Relaxed structures: ZnAl2O4

In ZnAl2O4, every Al atom was replaced by Ti, Ga or In. Each began in the structure of ZnAl2O4, and the atoms and the lattice relaxed within its symmetry.

ZnAl2O4 (Cmcm), relaxed in r2SCAN (VASP):
{"group": "Cmcm", "cell": {"a": 2.778, "b": 9.187, "c": 9.478}, "sites": [["Al", "8f", 0, 0.3664, 0.5726], ["O", "4a", 0, 0, 0], ["O", "4c", 0, 0.451, 0.75], ["O", "8f", 0, 0.2675, 0.1081], ["Zn", "4c", 0, 0.1125, 0.75]]}

ZnAl2O4 (Cmcm), relaxed in LDA (GPAW):
{"group": "Cmcm", "cell": {"a": 2.758, "b": 9.121, "c": 9.411}, "sites": [["Al", "8f", 0, 0.367, 0.5728], ["O", "4a", 0, 0, 0], ["O", "4c", 0, 0.454, 0.75], ["O", "8f", 0, 0.2686, 0.1092], ["Zn", "4c", 0, 0.1134, 0.75]]}

ZnGa2O4 (Cmcm), unstable to distortion according to a learned potential, relaxed in PBEsol (VASP):
{"group": "Cmcm", "cell": {"a": 2.886, "b": 9.556, "c": 9.676}, "sites": [["Ga", "8f", 0, 0.3664, 0.5736], ["O", "4a", 0, 0, 0], ["O", "4c", 0, 0.46, 0.75], ["O", "8f", 0, 0.2721, 0.1122], ["Zn", "4c", 0, 0.1107, 0.75]]}

ZnGa2O4 (Cmcm), unstable to distortion according to a learned potential, relaxed in LDA (GPAW):
{"group": "Cmcm", "cell": {"a": 2.863, "b": 9.493, "c": 9.637}, "sites": [["Ga", "8f", 0, 0.3669, 0.5734], ["O", "4a", 0, 0, 0], ["O", "4c", 0, 0.4642, 0.75], ["O", "8f", 0, 0.2729, 0.1137], ["Zn", "4c", 0, 0.1117, 0.75]]}

ZnIn2O4 (Cmcm), unstable to distortion according to a learned potential, relaxed in r2SCAN (VASP):
{"group": "Cmcm", "cell": {"a": 3.084, "b": 10.297, "c": 10.361}, "sites": [["In", "8f", 0, 0.3681, 0.576], ["O", "4a", 0, 0, 0], ["O", "4c", 0, 0.4797, 0.75], ["O", "8f", 0, 0.2751, 0.118], ["Zn", "4c", 0, 0.1113, 0.75]]}

ZnIn2O4 (Cmcm), unstable to distortion according to a learned potential, relaxed in PBEsol (VASP):
{"group": "Cmcm", "cell": {"a": 3.083, "b": 10.29, "c": 10.325}, "sites": [["In", "8f", 0, 0.3679, 0.576], ["O", "4a", 0, 0, 0], ["O", "4c", 0, 0.4802, 0.75], ["O", "8f", 0, 0.2758, 0.1184], ["Zn", "4c", 0, 0.1113, 0.75]]}

ZnTi2O4 (Cmcm), held on the lattice of ZnAl2O4, relaxed in r2SCAN (VASP):
{"group": "Cmcm", "cell": {"a": 2.778, "b": 9.187, "c": 9.478}, "sites": [["O", "4a", 0, 0, 0], ["O", "4c", 0, 0.4661, 0.75], ["O", "8f", 0, 0.2776, 0.1191], ["Ti", "8f", 0, 0.3708, 0.5707], ["Zn", "4c", 0, 0.1204, 0.75]]}

ZnTi2O4 (Cmcm), held on the lattice of ZnAl2O4, relaxed in PBEsol (VASP):
{"group": "Cmcm", "cell": {"a": 2.785, "b": 9.206, "c": 9.493}, "sites": [["O", "4a", 0, 0, 0], ["O", "4c", 0, 0.4656, 0.75], ["O", "8f", 0, 0.2771, 0.1192], ["Ti", "8f", 0, 0.3703, 0.5702], ["Zn", "4c", 0, 0.1198, 0.75]]}
